Relaxed structures: Li6CdTl5

In Li6CdTl5, one Tl atom in 15 (site 5 of 5) was replaced by Zn, Ge or Sn. All runs used one cell of 36 atoms, in which the atoms and the lattice relaxed.

Li6CdTl5 (P3m1), relaxed in PBE (SIESTA):
{"group": "P3m1", "cell": {"a": 4.885, "c": 12.491}, "sites": [["Cd", "1c", "2/3", "1/3", 0.5676], ["Li", "1a", 0, 0, 0.4977], ["Li", "1a", 0, 0, 0.7521], ["Li", "1b", "1/3", "2/3", 0.1657], ["Li", "1b", "1/3", "2/3", 0.9203], ["Li", "1c", "2/3", "1/3", 0.0874], ["Li", "1c", "2/3", "1/3", 0.3331], ["Tl", "1a", 0, 0, 0], ["Tl", "1a", 0, 0, 0.25], ["Tl", "1b", "1/3", "2/3", 0.4075], ["Tl", "1b", "1/3", "2/3", 0.675], ["Tl", "1c", "2/3", "1/3", 0.8437]]}

Zn substituting for Tl (site 5 of 5) in Li6CdTl5 (P3m1), 1 in 15, relaxed in PBEsol (VASP):
{"group": "P31m", "cell": {"a": 8.273, "c": 12.03}, "sites": [["Cd", "3c", 0, 0.3421, 0.57], ["Li", "1a", 0, 0, 0.5084], ["Li", "1a", 0, 0, 0.773], ["Li", "2b", "1/3", "2/3", 0.4872], ["Li", "2b", "1/3", "2/3", 0.7433], ["Li", "3c", 0, 0.3389, 0.3301], ["Li", "3c", 0, 0.3466, 0.0849], ["Li", "3c", 0, 0.6814, 0.9211], ["Li", "3c", 0, 0.6856, 0.1689], ["Tl", "1a", 0, 0, 0.0373], ["Tl", "2b", "1/3", "2/3", 0.2419], ["Tl", "2b", "1/3", "2/3", 0.9918], ["Tl", "3c", 0, 0.34, 0.8436], ["Tl", "3c", 0, 0.6741, 0.6728], ["Tl", "3c", 0, 0.6815, 0.4029], ["Zn", "1a", 0, 0, 0.2702]]}

Zn substituting for Tl (site 5 of 5) in Li6CdTl5 (P3m1), 1 in 15, relaxed in PBE (SIESTA):
{"group": "P31m", "cell": {"a": 8.412, "c": 12.381}, "sites": [["Cd", "3c", 0, 0.3421, 0.5644], ["Li", "1a", 0, 0, 0.5047], ["Li", "1a", 0, 0, 0.7731], ["Li", "2b", "1/3", "2/3", 0.4895], ["Li", "2b", "1/3", "2/3", 0.7441], ["Li", "3c", 0, 0.3351, 0.3284], ["Li", "3c", 0, 0.3468, 0.0866], ["Li", "3c", 0, 0.6796, 0.9242], ["Li", "3c", 0, 0.6864, 0.1683], ["Tl", "1a", 0, 0, 0.0369], ["Tl", "2b", "1/3", "2/3", 0.2431], ["Tl", "2b", "1/3", "2/3", 0.993], ["Tl", "3c", 0, 0.338, 0.8431], ["Tl", "3c", 0, 0.6745, 0.674], ["Tl", "3c", 0, 0.6783, 0.4032], ["Zn", "1a", 0, 0, 0.2694]]}

Ge substituting for Tl (site 5 of 5) in Li6CdTl5 (P3m1), 1 in 15, relaxed in PBEsol (VASP):
{"group": "P31m", "cell": {"a": 8.25, "c": 12.141}, "sites": [["Cd", "3c", 0, 0.3306, 0.5712], ["Ge", "1a", 0, 0, 0.2434], ["Li", "1a", 0, 0, 0.4835], ["Li", "1a", 0, 0, 0.7516], ["Li", "2b", "1/3", "2/3", 0.4983], ["Li", "2b", "1/3", "2/3", 0.7532], ["Li", "3c", 0, 0.3148, 0.3289], ["Li", "3c", 0, 0.3379, 0.0893], ["Li", "3c", 0, 0.6671, 0.9188], ["Li", "3c", 0, 0.6828, 0.17], ["Tl", "1a", 0, 0, 0.0073], ["Tl", "2b", "1/3", "2/3", 0.2489], ["Tl", "2b", "1/3", "2/3", 0.9999], ["Tl", "3c", 0, 0.3327, 0.8456], ["Tl", "3c", 0, 0.6583, 0.4066], ["Tl", "3c", 0, 0.6656, 0.674]]}

Ge substituting for Tl (site 5 of 5) in Li6CdTl5 (P3m1), 1 in 15, relaxed in PBE (SIESTA):
{"group": "P31m", "cell": {"a": 8.418, "c": 12.462}, "sites": [["Cd", "3c", 0, 0.3283, 0.566], ["Ge", "1a", 0, 0, 0.2435], ["Li", "1a", 0, 0, 0.4818], ["Li", "1a", 0, 0, 0.7502], ["Li", "2b", "1/3", "2/3", 0.501], ["Li", "2b", "1/3", "2/3", 0.7551], ["Li", "3c", 0, 0.3129, 0.3273], ["Li", "3c", 0, 0.3381, 0.0901], ["Li", "3c", 0, 0.6657, 0.9213], ["Li", "3c", 0, 0.6836, 0.17], ["Tl", "1a", 0, 0, 0.0061], ["Tl", "2b", "1/3", "2/3", 0.0003], ["Tl", "2b", "1/3", "2/3", 0.2496], ["Tl", "3c", 0, 0.3311, 0.8442], ["Tl", "3c", 0, 0.657, 0.4077], ["Tl", "3c", 0, 0.664, 0.6755]]}

Sn substituting for Tl (site 5 of 5) in Li6CdTl5 (P3m1), 1 in 15, relaxed in PBEsol (VASP):
{"group": "P31m", "cell": {"a": 8.282, "c": 12.198}, "sites": [["Cd", "3c", 0, 0.6683, 0.4269], ["Li", "1a", 0, 0, 0.2514], ["Li", "1a", 0, 0, 0.5076], ["Li", "2b", "1/3", "2/3", 0.2456], ["Li", "2b", "1/3", "2/3", 0.5025], ["Li", "3c", 0, 0.3343, 0.833], ["Li", "3c", 0, 0.3355, 0.0824], ["Li", "3c", 0, 0.6717, 0.6678], ["Li", "3c", 0, 0.6718, 0.9112], ["Sn", "1a", 0, 0, 0.7577], ["Tl", "1a", 0, 0, 0.0066], ["Tl", "2b", "1/3", "2/3", 0.7492], ["Tl", "2b", "1/3", "2/3", 0.9977], ["Tl", "3c", 0, 0.3341, 0.3264], ["Tl", "3c", 0, 0.3356, 0.5934], ["Tl", "3c", 0, 0.6662, 0.1544]]}

Sn substituting for Tl (site 5 of 5) in Li6CdTl5 (P3m1), 1 in 15, relaxed in PBE (SIESTA):
{"group": "P31m", "cell": {"a": 8.452, "c": 12.508}, "sites": [["Cd", "3c", 0, 0.3286, 0.568], ["Li", "1a", 0, 0, 0.4892], ["Li", "1a", 0, 0, 0.7449], ["Li", "2b", "1/3", "2/3", 0.4998], ["Li", "2b", "1/3", "2/3", 0.7568], ["Li", "3c", 0, 0.3264, 0.3307], ["Li", "3c", 0, 0.3283, 0.09], ["Li", "3c", 0, 0.6631, 0.9202], ["Li", "3c", 0, 0.6662, 0.1672], ["Sn", "1a", 0, 0, 0.2418], ["Tl", "1a", 0, 0, 0.9923], ["Tl", "2b", "1/3", "2/3", 0.0028], ["Tl", "2b", "1/3", "2/3", 0.2518], ["Tl", "3c", 0, 0.3318, 0.8438], ["Tl", "3c", 0, 0.663, 0.4077], ["Tl", "3c", 0, 0.6632, 0.6755]]}
